Relaxed structures: BP

A second layer was laid on a sheet of BP, in different stackings. The atoms and the in-plane lattice relaxed, and the threefold axis kept the layers from sliding.

A sheet of BP, relaxed in r2SCAN+rVV10 (VASP):
2
Lattice="-3.199 0 0 1.5995 -2.7704 0 0 0 13" pbc="T T F"
P -1.6 -0.923 6.5
B 0 0 6.5

A sheet of BP, relaxed in rev-vdW-DF2 (Quantum ESPRESSO):
2
Lattice="-3.2114 0 0 1.6057 -2.7812 0 0 0 13" pbc="T T F"
P -1.606 -0.927 6.5
B 0 0 6.5

A sheet of BP, two layers, parallel, B over B, relaxed in r2SCAN+rVV10 (VASP):
4
Lattice="-3.1984 0 0 1.5992 -2.7699 0 0 0 16.4" pbc="T T F"
P -1.599 -0.923 6.118
B 0 0 6.119
P -1.599 -0.923 10.282
B 0 0 10.281

A sheet of BP, two layers, parallel, B over B, relaxed in rev-vdW-DF2 (Quantum ESPRESSO):
4
Lattice="-3.2111 0 0 1.6055 -2.7809 0 0 0 16.4" pbc="T T F"
P -1.606 -0.927 6.153
B 0 0 6.152
P -1.606 -0.927 10.247
B 0 0 10.248

A sheet of BP, two layers, parallel, B over B, relaxed in LDA (SIESTA):
4
Lattice="-3.2226 0 0 1.6113 -2.7908 0 0 0 16.4" pbc="T T F"
P -1.611 -0.93 6.196
B 0 0 6.199
P -1.611 -0.93 10.204
B 0 0 10.201

A sheet of BP, two layers, parallel, B over a hollow, relaxed in r2SCAN+rVV10 (VASP):
4
Lattice="-3.199 0 0 1.5995 -2.7704 0 0 0 16.4" pbc="T T F"
P -1.599 -0.923 6.324
B 0 0 6.331
B 0 -1.847 10.076
P 0 0 10.07

A sheet of BP, two layers, parallel, B over a hollow, relaxed in rev-vdW-DF2 (Quantum ESPRESSO):
4
Lattice="-3.2117 0 0 1.6058 -2.7814 0 0 0 16.4" pbc="T T F"
P -1.606 -0.927 6.371
B 0 0 6.385
B 0 -1.854 10.029
P 0 0 10.015

A sheet of BP, two layers, parallel, B over a hollow, relaxed in LDA (SIESTA):
4
Lattice="-3.2221 0 0 1.611 -2.7904 0 0 0 16.4" pbc="T T F"
P -1.611 -0.93 6.438
B 0 0 6.479
P 0 0 9.928
B 0 -1.86 9.956

A sheet of BP, two layers, turned 180°, B over B, relaxed in r2SCAN+rVV10 (VASP):
4
Lattice="-3.1992 0 0 1.5996 -2.7706 0 0 0 16.4" pbc="T T F"
P -1.6 -0.924 6.355
B 0 0 6.356
P 0 -1.847 10.045
B 0 0 10.044

A sheet of BP, two layers, turned 180°, B over B, relaxed in rev-vdW-DF2 (Quantum ESPRESSO):
4
Lattice="-3.212 0 0 1.606 -2.7817 0 0 0 16.4" pbc="T T F"
P -1.606 -0.927 6.397
B 0 0 6.399
P 0 -1.854 10.003
B 0 0 10.001

A sheet of BP, two layers, turned 180°, B over B, relaxed in LDA (SIESTA):
4
Lattice="-3.2223 0 0 1.6112 -2.7906 0 0 0 16.4" pbc="T T F"
P -1.611 -0.93 6.459
B 0 0 6.479
P 0 -1.86 9.941
B 0 0 9.921

A sheet of BP, two layers, turned 180°, B over a hollow, relaxed in r2SCAN+rVV10 (VASP):
4
Lattice="-3.1978 0 0 1.5989 -2.7694 0 0 0 16.4" pbc="T T F"
P -1.599 -0.923 6.221
B 0 0 6.221
B 0 -1.846 10.179
P -1.599 -0.923 10.179

A sheet of BP, two layers, turned 180°, B over a hollow, relaxed in rev-vdW-DF2 (Quantum ESPRESSO):
4
Lattice="-3.2103 0 0 1.6051 -2.7802 0 0 0 16.4" pbc="T T F"
P -1.605 -0.927 6.274
B 0 0 6.269
B 0 -1.853 10.131
P -1.605 -0.927 10.126

A sheet of BP, two layers, turned 180°, B over a hollow, relaxed in LDA (ABINIT):
4
Lattice="-3.1744 0 0 1.5872 -2.7491 0 0 0 16.4" pbc="T T F"
P -1.587 -0.916 6.321
B 0 0 6.311
B 0 -1.833 10.089
P -1.587 -0.916 10.079
